Relaxed structures: CoNiCuAl

Films of CoNiCuAl with (110) faces were cut to different thicknesses. Each has the bulk's composition, and bare surfaces. The in-plane lattice was held at the bulk's, and all atoms relaxed.

CoNiCuAl (F-43m), relaxed in PBEsol (Quantum ESPRESSO):
{"group": "F-43m", "cell": {"a": 5.614}, "sites": [["Al", "4d", 0.25, 0.25, 0.75], ["Co", "4a", 0, 0, 0], ["Cu", "4c", 0.25, 0.25, 0.25], ["Ni", "4b", 0, 0, 0.5]]}

The (110) surface of CoNiCuAl (F-43m), 4.0 Å film, spin-polarized, relaxed in PBEsol (Quantum ESPRESSO):
8
Lattice="5.6139 0 0 0 3.9696 0 0 0 14.9866" pbc="T T F"
Al 1.41 0 6.287
Cu 4.201 0 6.335
Co 2.831 1.985 6.712
Ni 5.594 1.985 6.688
Co 0.024 0 8.274
Ni 2.787 0 8.299
Cu 1.394 1.985 8.652
Al 4.217 1.985 8.7

The (110) surface of CoNiCuAl (F-43m), 6.0 Å film, spin-polarized, relaxed in PBEsol (Quantum ESPRESSO):
12
Lattice="5.6139 0 0 0 3.9696 0 0 0 16.9731" pbc="T T F"
Al 1.395 0 6.455
Cu 4.199 0 6.458
Co 2.829 1.985 6.569
Ni 5.605 1.985 6.572
Ni 2.802 0 8.487
Co 5.608 0 8.487
Cu 1.415 1.985 8.487
Al 4.223 1.985 8.487
Co 2.829 1.985 10.404
Ni 5.605 1.985 10.401
Al 1.395 0 10.518
Cu 4.199 0 10.515

The (110) surface of CoNiCuAl (F-43m), 7.9 Å film, spin-polarized, relaxed in PBEsol (Quantum ESPRESSO):
16
Lattice="5.6139 0 0 0 3.9696 0 0 0 18.9597" pbc="T T F"
Al 1.396 0 6.369
Cu 4.199 0 6.355
Co 2.855 1.985 6.632
Ni 5.579 1.985 6.632
Ni 2.818 0 8.375
Co 5.597 0 8.36
Cu 1.409 1.985 8.556
Al 4.216 1.985 8.628
Al 1.409 0 10.332
Cu 4.215 0 10.404
Ni 0.011 1.985 10.585
Co 2.79 1.985 10.6
Co 0.048 0 12.328
Ni 2.772 0 12.327
Cu 1.392 1.985 12.604
Al 4.203 1.985 12.591
